Relaxed structures: AuAg8In2Sb

Biaxial strain was applied to AuAg8In2Sb in the (001) plane. Positive strain is tensile. Indices refer to the conventional cell of the ordered crystal (Amm2). The atoms and the rest of the lattice relaxed, so that the only stress is the imposed one.

AuAg8In2Sb (Amm2), -1.6% biaxial strain in the (001) plane, relaxed in PBE (VASP):
{"group": "Amm2", "cell": {"a": 4.119, "b": 6.057, "c": 18.552}, "sites": [["Ag", "2a", 0, 0, 0.1675], ["Ag", "2a", 0, 0, 0.8305], ["Ag", "4e", 0.5, 0.2431, 0.0904], ["Ag", "4e", 0.5, 0.2445, 0.7483], ["Ag", "4e", 0.5, 0.2455, 0.9111], ["Au", "2a", 0, 0, 0.6697], ["In", "2a", 0, 0, 0.3268], ["In", "2a", 0, 0, 0.9991], ["Sb", "2a", 0, 0, 0.5069]]}

AuAg8In2Sb (Amm2), -0.8% biaxial strain in the (001) plane, relaxed in PBE (VASP):
{"group": "Amm2", "cell": {"a": 4.152, "b": 6.106, "c": 18.363}, "sites": [["Ag", "2a", 0, 0, 0.167], ["Ag", "2a", 0, 0, 0.8307], ["Ag", "4e", 0.5, 0.2424, 0.0899], ["Ag", "4e", 0.5, 0.2442, 0.7484], ["Ag", "4e", 0.5, 0.2452, 0.9114], ["Au", "2a", 0, 0, 0.6698], ["In", "2a", 0, 0, 0.327], ["In", "2a", 0, 0, 0.9988], ["Sb", "2a", 0, 0, 0.5074]]}

AuAg8In2Sb (Amm2), +0.8% biaxial strain in the (001) plane, relaxed in PBE (VASP):
{"group": "Amm2", "cell": {"a": 4.219, "b": 6.204, "c": 17.998}, "sites": [["Ag", "2a", 0, 0, 0.1661], ["Ag", "2a", 0, 0, 0.8312], ["Ag", "4e", 0.5, 0.241, 0.0889], ["Ag", "4e", 0.5, 0.2438, 0.7487], ["Ag", "4e", 0.5, 0.2447, 0.9121], ["Au", "2a", 0, 0, 0.6701], ["In", "2a", 0, 0, 0.3271], ["In", "2a", 0, 0, 0.9983], ["Sb", "2a", 0, 0, 0.5081]]}

AuAg8In2Sb (Amm2), +1.6% biaxial strain in the (001) plane, relaxed in PBE (VASP):
{"group": "Amm2", "cell": {"a": 4.253, "b": 6.254, "c": 17.85}, "sites": [["Ag", "2a", 0, 0, 0.1657], ["Ag", "2a", 0, 0, 0.8313], ["Ag", "4e", 0.5, 0.2402, 0.0884], ["Ag", "4e", 0.5, 0.2434, 0.7487], ["Ag", "4e", 0.5, 0.2441, 0.9125], ["Au", "2a", 0, 0, 0.6702], ["In", "2a", 0, 0, 0.3271], ["In", "2a", 0, 0, 0.9981], ["Sb", "2a", 0, 0, 0.5084]]}

AuAg8In2Sb (Amm2), +1.6% biaxial strain in the (001) plane, other dimensions held, relaxed in PBE (VASP):
{"group": "Amm2", "cell": {"a": 4.253, "b": 6.254, "c": 18.179}, "sites": [["Ag", "2a", 0, 0, 0.1661], ["Ag", "2a", 0, 0, 0.8307], ["Ag", "4e", 0.5, 0.2404, 0.0893], ["Ag", "4e", 0.5, 0.2432, 0.7485], ["Ag", "4e", 0.5, 0.2443, 0.9115], ["Au", "2a", 0, 0, 0.6704], ["In", "2a", 0, 0, 0.3271], ["In", "2a", 0, 0, 0.9978], ["Sb", "2a", 0, 0, 0.5093]]}
